Computed properties of HfZr3Pb2As2 (P3m1)

This crystal was built from HfZr3Sb2As2 (P3m1) by replacing Sb by Pb.

How was it computed?
Structure relaxed by r2SCAN in our DFT code. Relaxed separately: the hybrid HSE06 (our DFT code) and PBEsol (our DFT code).

Computing times, on virtual CPUs of a shared AMD EPYC server
Method | k-points | One run
r2SCAN (our DFT code) | 10×10×3 | 96 s on 1 CPU
r2SCAN (VASP) | 10×10×3 | not given
PBEsol (our DFT code) | 10×10×3 | 54 s on 1 CPU
r2SCAN+SOC (our DFT code) | 10×10×3 | 88 s on 2 CPUs
HSE06 (our DFT code) | 8×8×3 | 64 s on 6 CPUs
HSEsol (our DFT code) | 8×8×3 | 62 s on 6 CPUs
One run is the wall time to compute the 8-atom cell from scratch, at fixed geometry with those k-points, plus any analysis of its bands, orbitals and charges, which differs between methods.

HSE06 tends to make a metal's bands too wide and its moments too large, so a GGA is often nearer to measurement. The density of states is a broadened average over interpolated bands, and can be 20% or more from the value at the Fermi level itself.

Where are the atoms?
data_HfZr3Pb2As2
_symmetry_space_group_name_H-M 'P3m1'
_symmetry_Int_Tables_number 156
_cell_length_a 3.85
_cell_length_b 3.85
_cell_length_c 14.183
_cell_angle_alpha 90
_cell_angle_beta 90
_cell_angle_gamma 120
loop_
_atom_site_label
_atom_site_fract_x
_atom_site_fract_y
_atom_site_fract_z
As1 0.6667 0.3333 0.3906
As2 0.6667 0.3333 0.8962
Zr1 0 0 0.286
Zr2 0.3333 0.6667 0.495
Zr3 0.3333 0.6667 0.7909
Pb1 0 0 0.6429
Pb2 0.3333 0.6667 0.1409
Hf1 0 0 0.9978

What does the calculation predict?
Property | Method and value
Formation energy (eV/atom) | r2SCAN gives −0.760, HSE06 gives −0.753, PBEsol gives −0.681
Volume per atom (Å³) | r2SCAN gives 22.76, HSE06 gives 22.49, PBEsol gives 22.10
Bulk modulus (GPa) | r2SCAN gives 105
Density of states at E_F (states/eV per atom) | r2SCAN gives 0.72, HSE06 gives 0.65, PBEsol gives 0.74
Shear modulus (GPa) | r2SCAN gives 32

It has no band gap in r2SCAN. It has none in HSE06 or HSEsol either. r2SCAN-L in the program VASP has no result, as it failed a test of convergence.

What is known of its stability?
At 0 K, HSE06 finds it unstable against strain.